Relaxed structures: La7Ir3

One point defect at a time was put into La7Ir3: La vacancy (site 1 of 3); Ir interstitial. The perfect cell has 40 atoms. Its lattice was held, and the atoms relaxed.

A neutral La vacancy (site 1 of 3) in La7Ir3 (P63mc), 40-atom cell, relaxed in r2SCAN:
{"group": "P3m1", "cell": {"a": 10.153, "c": 13.241}, "sites": [["Ir", "3d", 0.1799, 0.3598, 0.1204], ["Ir", "3d", 0.1871, 0.3742, 0.6176], ["Ir", "3d", 0.3733, 0.1867, 0.8726], ["Ir", "3d", 0.3738, 0.1869, 0.3652], ["La", "1b", "1/3", "2/3", 0.5063], ["La", "1c", "2/3", "1/3", 0.2552], ["La", "1c", "2/3", "1/3", 0.7667], ["La", "3d", 0.0731, 0.5365, 0.7307], ["La", "3d", 0.0841, 0.5421, 0.2281], ["La", "3d", 0.125, 0.25, 0.8855], ["La", "3d", 0.1258, 0.2515, 0.3845], ["La", "3d", 0.2522, 0.1261, 0.6355], ["La", "3d", 0.255, 0.1275, 0.1357], ["La", "3d", 0.5262, 0.0523, 0.9854], ["La", "3d", 0.5371, 0.0742, 0.4798]]}

A neutral La vacancy (site 1 of 3) in La7Ir3 (P63mc), 40-atom cell, relaxed in PBEsol:
{"group": "P3m1", "cell": {"a": 10.034, "c": 12.869}, "sites": [["Ir", "3d", 0.1819, 0.3637, 0.1172], ["Ir", "3d", 0.1872, 0.3744, 0.616], ["Ir", "3d", 0.3739, 0.1869, 0.3638], ["Ir", "3d", 0.374, 0.187, 0.8709], ["La", "1b", "1/3", "2/3", 0.5035], ["La", "1c", "2/3", "1/3", 0.2523], ["La", "1c", "2/3", "1/3", 0.7622], ["La", "3d", 0.073, 0.5365, 0.7337], ["La", "3d", 0.0829, 0.5415, 0.2318], ["La", "3d", 0.1253, 0.2506, 0.8856], ["La", "3d", 0.1258, 0.2517, 0.3847], ["La", "3d", 0.2528, 0.1264, 0.6356], ["La", "3d", 0.254, 0.127, 0.1348], ["La", "3d", 0.5255, 0.051, 0.9873], ["La", "3d", 0.537, 0.0739, 0.4829]]}

A neutral Ir interstitial in La7Ir3 (P63mc), 40-atom cell, relaxed in r2SCAN:
{"group": "P3m1", "cell": {"a": 10.153, "c": 13.241}, "sites": [["Ir", "1a", 0, 0, 0.0199], ["Ir", "3d", 0.1873, 0.3747, 0.6154], ["Ir", "3d", 0.1896, 0.3793, 0.1164], ["Ir", "3d", 0.3741, 0.187, 0.369], ["Ir", "3d", 0.3814, 0.1907, 0.8599], ["La", "1b", "1/3", "2/3", 0.0096], ["La", "1b", "1/3", "2/3", 0.5073], ["La", "1c", "2/3", "1/3", 0.2606], ["La", "1c", "2/3", "1/3", 0.7546], ["La", "3d", 0.0735, 0.5367, 0.7329], ["La", "3d", 0.0791, 0.5396, 0.233], ["La", "3d", 0.1262, 0.2524, 0.3871], ["La", "3d", 0.1267, 0.2533, 0.8848], ["La", "3d", 0.2515, 0.1257, 0.6347], ["La", "3d", 0.2619, 0.1309, 0.1405], ["La", "3d", 0.5361, 0.0722, 0.4838], ["La", "3d", 0.5373, 0.0746, 0.9803]]}

A neutral Ir interstitial in La7Ir3 (P63mc), 40-atom cell, relaxed in PBEsol:
{"group": "P3m1", "cell": {"a": 10.034, "c": 12.869}, "sites": [["Ir", "1a", 0, 0, 0.0203], ["Ir", "3d", 0.1874, 0.3747, 0.614], ["Ir", "3d", 0.1887, 0.3775, 0.115], ["Ir", "3d", 0.3743, 0.1871, 0.3687], ["Ir", "3d", 0.3806, 0.1903, 0.859], ["La", "1b", "1/3", "2/3", 0.0066], ["La", "1b", "1/3", "2/3", 0.5038], ["La", "1c", "2/3", "1/3", 0.2588], ["La", "1c", "2/3", "1/3", 0.751], ["La", "3d", 0.0739, 0.537, 0.7355], ["La", "3d", 0.0795, 0.5397, 0.2359], ["La", "3d", 0.1263, 0.2526, 0.3861], ["La", "3d", 0.1272, 0.2543, 0.8835], ["La", "3d", 0.252, 0.126, 0.6343], ["La", "3d", 0.2656, 0.1328, 0.14], ["La", "3d", 0.5357, 0.0714, 0.4869], ["La", "3d", 0.5368, 0.0736, 0.9828]]}
